Relaxed structures: ScZr4

In ScZr4, every Sc atom was replaced by Ti, Lu or Hf. Each began in the structure of ScZr4, and the atoms and the lattice relaxed within its symmetry.

ScZr4 (I4/m), relaxed in r2SCAN (our DFT code):
{"group": "I4/m", "cell": {"a": 7.208, "c": 4.505}, "sites": [["Sc", "2a", 0, 0, 0], ["Zr", "8h", 0.0996, 0.7004, 0.5]]}

ScZr4 (I4/m), relaxed in PBEsol (our DFT code):
{"group": "I4/m", "cell": {"a": 7.087, "c": 4.436}, "sites": [["Sc", "2a", 0, 0, 0], ["Zr", "8h", 0.0993, 0.7005, 0.5]]}

ScZr4 (I4/m), relaxed in LDA (Quantum ESPRESSO):
{"group": "I4/m", "cell": {"a": 7.003, "c": 4.389}, "sites": [["Sc", "2a", 0, 0, 0], ["Zr", "8h", 0.0992, 0.7009, 0.5]]}

ScZr4 (I4/m), relaxed in r2SCAN+SOC (our DFT code):
{"group": "I4/m", "cell": {"a": 7.201, "c": 4.511}, "sites": [["Sc", "2a", 0, 0, 0], ["Zr", "8h", 0.0997, 0.7004, 0.5]]}

ScZr4 (I4/m), relaxed in TM (VASP):
{"group": "I4/m", "cell": {"a": 7.163, "c": 4.486}, "sites": [["Sc", "2a", 0, 0, 0], ["Zr", "8h", 0.0997, 0.7002, 0.5]]}

ScZr4 (I4/m), relaxed in HSE06 (our DFT code):
{"group": "I4/m", "cell": {"a": 7.194, "c": 4.535}, "sites": [["Sc", "2a", 0, 0, 0], ["Zr", "8h", 0.0996, 0.7005, 0.5]]}

ScZr4 (I4/m), relaxed in HSEsol (our DFT code):
{"group": "I4/m", "cell": {"a": 7.122, "c": 4.487}, "sites": [["Sc", "2a", 0, 0, 0], ["Zr", "8h", 0.0995, 0.7006, 0.5]]}

TiZr4 (I4/m), relaxed in PBEsol (our DFT code):
{"group": "I4/m", "cell": {"a": 6.968, "c": 4.349}, "sites": [["Ti", "2a", 0, 0, 0], ["Zr", "8h", 0.1002, 0.7065, 0.5]]}

TiZr4 (I4/m), relaxed in r2SCAN+SOC (our DFT code):
{"group": "I4/m", "cell": {"a": 7.087, "c": 4.398}, "sites": [["Ti", "2a", 0, 0, 0], ["Zr", "8h", 0.0999, 0.7081, 0.5]]}

TiZr4 (I4/m), relaxed in TM (VASP):
{"group": "I4/m", "cell": {"a": 7.04, "c": 4.392}, "sites": [["Ti", "2a", 0, 0, 0], ["Zr", "8h", 0.1006, 0.7064, 0.5]]}

TiZr4 (I4/m), relaxed in HSE06 (our DFT code):
{"group": "I4/m", "cell": {"a": 7.107, "c": 4.377}, "sites": [["Ti", "2a", 0, 0, 0], ["Zr", "8h", 0.0997, 0.7105, 0.5]]}

TiZr4 (I4/m), relaxed in HSEsol (our DFT code):
{"group": "I4/m", "cell": {"a": 7.039, "c": 4.335}, "sites": [["Ti", "2a", 0, 0, 0], ["Zr", "8h", 0.0993, 0.7105, 0.5]]}

LuZr4 (I4/m), relaxed in PBEsol (our DFT code):
{"group": "I4/m", "cell": {"a": 7.162, "c": 4.481}, "sites": [["Lu", "2a", 0, 0, 0], ["Zr", "8h", 0.0974, 0.6963, 0.5]]}

LuZr4 (I4/m), relaxed in r2SCAN+SOC (our DFT code):
{"group": "I4/m", "cell": {"a": 7.276, "c": 4.554}, "sites": [["Lu", "2a", 0, 0, 0], ["Zr", "8h", 0.0981, 0.6961, 0.5]]}

LuZr4 (I4/m), relaxed in TM (VASP):
{"group": "I4/m", "cell": {"a": 7.216, "c": 4.533}, "sites": [["Lu", "2a", 0, 0, 0], ["Zr", "8h", 0.0981, 0.6965, 0.5]]}

LuZr4 (I4/m), relaxed in HSE06 (our DFT code):
{"group": "I4/m", "cell": {"a": 7.313, "c": 4.569}, "sites": [["Lu", "2a", 0, 0, 0], ["Zr", "8h", 0.0997, 0.6907, 0.5]]}

LuZr4 (I4/m), relaxed in HSEsol (our DFT code):
{"group": "I4/m", "cell": {"a": 7.213, "c": 4.538}, "sites": [["Lu", "2a", 0, 0, 0], ["Zr", "8h", 0.0991, 0.6926, 0.5]]}

HfZr4 (I4/m), relaxed in PBEsol (our DFT code):
{"group": "I4/m", "cell": {"a": 7.038, "c": 4.46}, "sites": [["Hf", "2a", 0, 0, 0], ["Zr", "8h", 0.1009, 0.7017, 0.5]]}

HfZr4 (I4/m), relaxed in LDA (Quantum ESPRESSO):
{"group": "I4/m", "cell": {"a": 6.965, "c": 4.414}, "sites": [["Hf", "2a", 0, 0, 0], ["Zr", "8h", 0.1011, 0.7015, 0.5]]}

HfZr4 (I4/m), relaxed in r2SCAN+SOC (our DFT code):
{"group": "I4/m", "cell": {"a": 7.154, "c": 4.52}, "sites": [["Hf", "2a", 0, 0, 0], ["Zr", "8h", 0.101, 0.7028, 0.5]]}

HfZr4 (I4/m), relaxed in HSE06 (our DFT code):
{"group": "I4/m", "cell": {"a": 7.184, "c": 4.516}, "sites": [["Hf", "2a", 0, 0, 0], ["Zr", "8h", 0.1004, 0.7038, 0.5]]}

HfZr4 (I4/m), relaxed in HSEsol (our DFT code):
{"group": "I4/m", "cell": {"a": 7.115, "c": 4.467}, "sites": [["Hf", "2a", 0, 0, 0], ["Zr", "8h", 0.1002, 0.7036, 0.5]]}

LuZr4 (I4/m), held on the lattice of ScZr4, relaxed in r2SCAN (our DFT code):
{"group": "I4/m", "cell": {"a": 7.208, "c": 4.506}, "sites": [["Lu", "2a", 0, 0, 0], ["Zr", "8h", 0.0978, 0.6965, 0.5]]}

LuZr4 (I4/m), held on the lattice of ScZr4, relaxed in PBEsol (our DFT code):
{"group": "I4/m", "cell": {"a": 7.086, "c": 4.436}, "sites": [["Lu", "2a", 0, 0, 0], ["Zr", "8h", 0.0976, 0.697, 0.5]]}

LuZr4 (I4/m), held on the lattice of ScZr4, relaxed in r2SCAN+SOC (our DFT code):
{"group": "I4/m", "cell": {"a": 7.201, "c": 4.512}, "sites": [["Lu", "2a", 0, 0, 0], ["Zr", "8h", 0.0981, 0.6969, 0.5]]}

LuZr4 (I4/m), held on the lattice of ScZr4, relaxed in HSE06 (our DFT code):
{"group": "I4/m", "cell": {"a": 7.194, "c": 4.534}, "sites": [["Lu", "2a", 0, 0, 0], ["Zr", "8h", 0.0987, 0.6932, 0.5]]}

LuZr4 (I4/m), held on the lattice of ScZr4, relaxed in HSEsol (our DFT code):
{"group": "I4/m", "cell": {"a": 7.124, "c": 4.486}, "sites": [["Lu", "2a", 0, 0, 0], ["Zr", "8h", 0.0983, 0.6946, 0.5]]}
